Relaxed structures: HfTiInAl

Superlattices of HfTiInAl and HfTiInGa were built with (100) interfaces. Each has n planes of Al and then n of Ga, and n was varied. Each stands free: its atoms and lattice relaxed, so the two kinds of layer share one in-plane lattice. The two pure crystals are given unstrained, in the same structure.

HfTiInAl (P4mm), relaxed in PBEsol:
{"group": "P4mm", "cell": {"a": 2.955, "c": 8.4}, "sites": [["Al", "1b", 0.5, 0.5, 0.239], ["Hf", "1a", 0, 0, 0.9977], ["In", "1b", 0.5, 0.5, 0.7178], ["Ti", "1a", 0, 0, 0.4593]]}

HfTiInAl (P4mm), relaxed in r2SCAN+SOC:
{"group": "P4mm", "cell": {"a": 2.973, "c": 8.474}, "sites": [["Al", "1b", 0.5, 0.5, 0.2384], ["Hf", "1a", 0, 0, 0.9984], ["In", "1b", 0.5, 0.5, 0.7182], ["Ti", "1a", 0, 0, 0.4586]]}

HfTiInAl (P4mm), relaxed in HSE06:
{"group": "P4mm", "cell": {"a": 2.972, "c": 8.499}, "sites": [["Al", "1b", 0.5, 0.5, 0.2394], ["Hf", "1a", 0, 0, 0.9972], ["In", "1b", 0.5, 0.5, 0.7172], ["Ti", "1a", 0, 0, 0.4598]]}

HfTiInAl (P4mm), relaxed in HSE12s+SOC:
{"group": "P4mm", "cell": {"a": 2.97, "c": 8.517}, "sites": [["Al", "1b", 0.5, 0.5, 0.2392], ["Hf", "1a", 0, 0, 0.9972], ["In", "1b", 0.5, 0.5, 0.7174], ["Ti", "1a", 0, 0, 0.4598]]}

Hf2Ti2In2AlGa (Pmm2), 1 + 1 superlattice, relaxed in PBEsol:
{"group": "Pmm2", "cell": {"a": 2.947, "b": 5.925, "c": 8.326}, "sites": [["Al", "1c", 0.5, 0, 0.2396], ["Ga", "1d", 0.5, 0.5, 0.2388], ["Hf", "2g", 0, 0.2503, 0.9997], ["In", "1c", 0.5, 0, 0.7172], ["In", "1d", 0.5, 0.5, 0.7181], ["Ti", "2g", 0, 0.2523, 0.4572]]}

Hf2Ti2In2AlGa (Pmm2), 1 + 1 superlattice, relaxed in r2SCAN+SOC:
{"group": "Pmm2", "cell": {"a": 2.969, "b": 5.954, "c": 8.403}, "sites": [["Al", "1c", 0.5, 0, 0.2389], ["Ga", "1d", 0.5, 0.5, 0.2384], ["Hf", "2g", 0, 0.2503, 0.0003], ["In", "1c", 0.5, 0, 0.7176], ["In", "1d", 0.5, 0.5, 0.7185], ["Ti", "2g", 0, 0.2521, 0.4567]]}

Hf2Ti2In2AlGa (Pmm2), 1 + 1 superlattice, relaxed in HSE06:
{"group": "Pmm2", "cell": {"a": 2.975, "b": 5.946, "c": 8.437}, "sites": [["Al", "1c", 0.5, 0, 0.2399], ["Ga", "1d", 0.5, 0.5, 0.2391], ["Hf", "2g", 0, 0.2501, 0.0003], ["In", "1c", 0.5, 0, 0.7167], ["In", "1d", 0.5, 0.5, 0.7175], ["Ti", "2g", 0, 0.2516, 0.4568]]}

Hf2Ti2In2AlGa (Pmm2), 1 + 1 superlattice, relaxed in HSE12s+SOC:
{"group": "Pmm2", "cell": {"a": 2.971, "b": 5.939, "c": 8.468}, "sites": [["Al", "1c", 0.5, 0, 0.2394], ["Ga", "1d", 0.5, 0.5, 0.239], ["Hf", "2g", 0, 0.25, 0.0001], ["In", "1c", 0.5, 0, 0.7171], ["In", "1d", 0.5, 0.5, 0.7177], ["Ti", "2g", 0, 0.2512, 0.457]]}

Hf2Ti2In2AlGa (Pmm2), 2 + 2 superlattice, relaxed in r2SCAN:
{"group": "Pmm2", "cell": {"a": 2.979, "b": 11.891, "c": 8.395}, "sites": [["Al", "2h", 0.5, 0.3776, 0.2389], ["Ga", "2h", 0.5, 0.1293, 0.2388], ["Hf", "1a", 0, 0, 0.0049], ["Hf", "1b", 0, 0.5, 0.9961], ["Hf", "2g", 0, 0.2493, 0.9993], ["In", "2h", 0.5, 0.1238, 0.7183], ["In", "2h", 0.5, 0.3739, 0.7173], ["Ti", "1a", 0, 0, 0.4526], ["Ti", "1b", 0, 0.5, 0.4606], ["Ti", "2g", 0, 0.2484, 0.4577]]}

Hf2Ti2In2AlGa (Pmm2), 2 + 2 superlattice, relaxed in PBEsol:
{"group": "Pmm2", "cell": {"a": 2.959, "b": 11.825, "c": 8.309}, "sites": [["Al", "2h", 0.5, 0.3773, 0.2394], ["Ga", "2h", 0.5, 0.1287, 0.2391], ["Hf", "1a", 0, 0, 0.0042], ["Hf", "1b", 0, 0.5, 0.9954], ["Hf", "2g", 0, 0.2493, 0.9989], ["In", "2h", 0.5, 0.1237, 0.718], ["In", "2h", 0.5, 0.3738, 0.7171], ["Ti", "1a", 0, 0, 0.453], ["Ti", "1b", 0, 0.5, 0.4612], ["Ti", "2g", 0, 0.2482, 0.458]]}

Hf2Ti2In2AlGa (Pmm2), 2 + 2 superlattice, relaxed in r2SCAN+SOC:
{"group": "Pmm2", "cell": {"a": 2.978, "b": 11.888, "c": 8.39}, "sites": [["Al", "2h", 0.5, 0.3776, 0.2387], ["Ga", "2h", 0.5, 0.1293, 0.2387], ["Hf", "1a", 0, 0, 0.0049], ["Hf", "1b", 0, 0.5, 0.9961], ["Hf", "2g", 0, 0.2493, 0.9993], ["In", "2h", 0.5, 0.1238, 0.7185], ["In", "2h", 0.5, 0.3739, 0.7175], ["Ti", "1a", 0, 0, 0.4526], ["Ti", "1b", 0, 0.5, 0.4606], ["Ti", "2g", 0, 0.2484, 0.4577]]}

Hf2Ti2In2AlGa (Pmm2), 2 + 2 superlattice, relaxed in HSE06:
{"group": "Pmm2", "cell": {"a": 2.976, "b": 11.88, "c": 8.442}, "sites": [["Al", "2h", 0.5, 0.3773, 0.2397], ["Ga", "2h", 0.5, 0.1285, 0.2392], ["Hf", "1a", 0, 0, 0.004], ["Hf", "1b", 0, 0.5, 0.9975], ["Hf", "2g", 0, 0.2493, 0.9999], ["In", "2h", 0.5, 0.1241, 0.7178], ["In", "2h", 0.5, 0.3742, 0.7166], ["Ti", "1a", 0, 0, 0.4533], ["Ti", "1b", 0, 0.5, 0.4592], ["Ti", "2g", 0, 0.2481, 0.4571]]}

Hf2Ti2In2AlGa (Pmm2), 2 + 2 superlattice, relaxed in HSE12s+SOC:
{"group": "Pmm2", "cell": {"a": 2.973, "b": 11.87, "c": 8.469}, "sites": [["Al", "2h", 0.5, 0.3773, 0.2395], ["Ga", "2h", 0.5, 0.1284, 0.239], ["Hf", "1a", 0, 0, 0.0035], ["Hf", "1b", 0, 0.5, 0.9974], ["Hf", "2g", 0, 0.2494, 0.9997], ["In", "2h", 0.5, 0.1241, 0.718], ["In", "2h", 0.5, 0.3743, 0.7168], ["Ti", "1a", 0, 0, 0.4539], ["Ti", "1b", 0, 0.5, 0.4594], ["Ti", "2g", 0, 0.2482, 0.4574]]}

HfTiInGa (P4mm), relaxed in PBEsol:
{"group": "P4mm", "cell": {"a": 2.962, "c": 8.218}, "sites": [["Ga", "1b", 0.5, 0.5, 0.2394], ["Hf", "1a", 0, 0, 0.0017], ["In", "1b", 0.5, 0.5, 0.7175], ["Ti", "1a", 0, 0, 0.4551]]}

HfTiInGa (P4mm), relaxed in r2SCAN+SOC:
{"group": "P4mm", "cell": {"a": 2.98, "c": 8.307}, "sites": [["Ga", "1b", 0.5, 0.5, 0.2389], ["Hf", "1a", 0, 0, 0.0022], ["In", "1b", 0.5, 0.5, 0.7179], ["Ti", "1a", 0, 0, 0.4547]]}

HfTiInGa (P4mm), relaxed in HSE06:
{"group": "P4mm", "cell": {"a": 2.974, "c": 8.377}, "sites": [["Ga", "1b", 0.5, 0.5, 0.2395], ["Hf", "1a", 0, 0, 0.0008], ["In", "1b", 0.5, 0.5, 0.7172], ["Ti", "1a", 0, 0, 0.4563]]}

HfTiInGa (P4mm), relaxed in HSE12s+SOC:
{"group": "P4mm", "cell": {"a": 2.972, "c": 8.403}, "sites": [["Ga", "1b", 0.5, 0.5, 0.2393], ["Hf", "1a", 0, 0, 0.0005], ["In", "1b", 0.5, 0.5, 0.7174], ["Ti", "1a", 0, 0, 0.4566]]}
